Relaxed structures: Co2PtNi

One point defect at a time was put into Co2PtNi: Ni-on-Co antisite; H interstitial; C interstitial. The perfect cell has 32 atoms. Its lattice was held, and the atoms relaxed.

A neutral Ni-on-Co antisite in Co2PtNi (Pmmm), 32-atom cell, spin-polarized, relaxed in PBEsol:
{"group": "Fmm2", "cell": {"a": 10.318, "b": 14.341, "c": 10.164}, "sites": [["Co", "4a", 0, 0, 0.1325], ["Co", "4a", 0, 0, 0.6343], ["Co", "4a", 0, 0, 0.8654], ["Co", "8b", 0.25, 0.25, 0.1343], ["Co", "8b", 0.25, 0.25, 0.3652], ["Co", "8c", 0, 0.2495, 0.3652], ["Co", "8c", 0, 0.2497, 0.1351], ["Co", "8d", 0.2488, 0, 0.8653], ["Co", "8d", 0.2498, 0, 0.1348], ["Ni", "4a", 0, 0, 0.3678], ["Ni", "16e", 0.1247, 0.125, 0.7501], ["Ni", "16e", 0.1254, 0.1249, 0.2498], ["Pt", "16e", 0.1249, 0.1251, 0.9998], ["Pt", "16e", 0.1252, 0.1253, 0.5003]]}

A neutral H interstitial in Co2PtNi (Pmmm), 32-atom cell, spin-polarized, relaxed in PBEsol:
{"group": "Fmmm", "cell": {"a": 10.164, "b": 10.318, "c": 14.341}, "sites": [["Co", "16o", 0.1337, 0.1251, 0], ["Co", "16o", 0.1366, 0.128, 0.5], ["Co", "32p", 0.1353, 0.1257, 0.2497], ["H", "4b", 0, 0, 0.5], ["Ni", "16j", 0.25, 0.25, 0.1249], ["Ni", "16n", 0.2494, 0, 0.1251], ["Pt", "8i", 0, 0, 0.1252], ["Pt", "8i", 0, 0, 0.3711], ["Pt", "16m", 0, 0.2495, 0.1255]]}

A neutral C interstitial in Co2PtNi (Pmmm), 32-atom cell, spin-polarized, relaxed in PBEsol:
{"group": "Fmm2", "cell": {"a": 10.318, "b": 14.341, "c": 10.164}, "sites": [["C", "4a", 0, 0, 0.9834], ["Co", "8c", 0, 0.1258, 0.7589], ["Co", "8c", 0, 0.126, 0.4951], ["Co", "8c", 0, 0.1268, 0.2664], ["Co", "8c", 0, 0.1281, 0.9921], ["Co", "16e", 0.2449, 0.1267, 0.4938], ["Co", "16e", 0.2495, 0.1265, 0.2628], ["Ni", "8d", 0.1209, 0, 0.3803], ["Ni", "8d", 0.1392, 0, 0.8725], ["Ni", "16e", 0.1255, 0.2493, 0.8781], ["Pt", "8d", 0.1239, 0, 0.6266], ["Pt", "8d", 0.1291, 0, 0.1356], ["Pt", "16e", 0.125, 0.2488, 0.1283]]}
